Relaxed structures: HfVTiO6

In HfVTiO6 at 10 GPa, every Ti atom was replaced by Si or Ge. Each began in the structure of HfVTiO6, and the atoms and the lattice relaxed at 10 GPa within its symmetry.

HfVSiO6 (P3m1), at 10 GPa, spin-polarized, relaxed in LDA (GPAW):
{"group": "P3m1", "cell": {"a": 3.388, "c": 7.795}, "sites": [["Hf", "1c", "2/3", "1/3", 0.6704], ["O", "1a", 0, 0, 0.232], ["O", "1a", 0, 0, 0.7803], ["O", "1b", "1/3", "2/3", 0.0755], ["O", "1b", "1/3", "2/3", 0.5805], ["O", "1c", "2/3", "1/3", 0.3934], ["O", "1c", "2/3", "1/3", 0.9484], ["Si", "1a", 0, 0, 0.0081], ["V", "1b", "1/3", "2/3", 0.3114]]}

HfVGeO6 (P3m1), at 10 GPa, spin-polarized, relaxed in LDA (GPAW):
{"group": "P3m1", "cell": {"a": 3.381, "c": 8.132}, "sites": [["Ge", "1a", 0, 0, 0.0097], ["Hf", "1c", "2/3", "1/3", 0.6635], ["O", "1a", 0, 0, 0.2471], ["O", "1a", 0, 0, 0.7647], ["O", "1b", "1/3", "2/3", 0.0903], ["O", "1b", "1/3", "2/3", 0.5723], ["O", "1c", "2/3", "1/3", 0.3969], ["O", "1c", "2/3", "1/3", 0.9346], ["V", "1b", "1/3", "2/3", 0.3208]]}
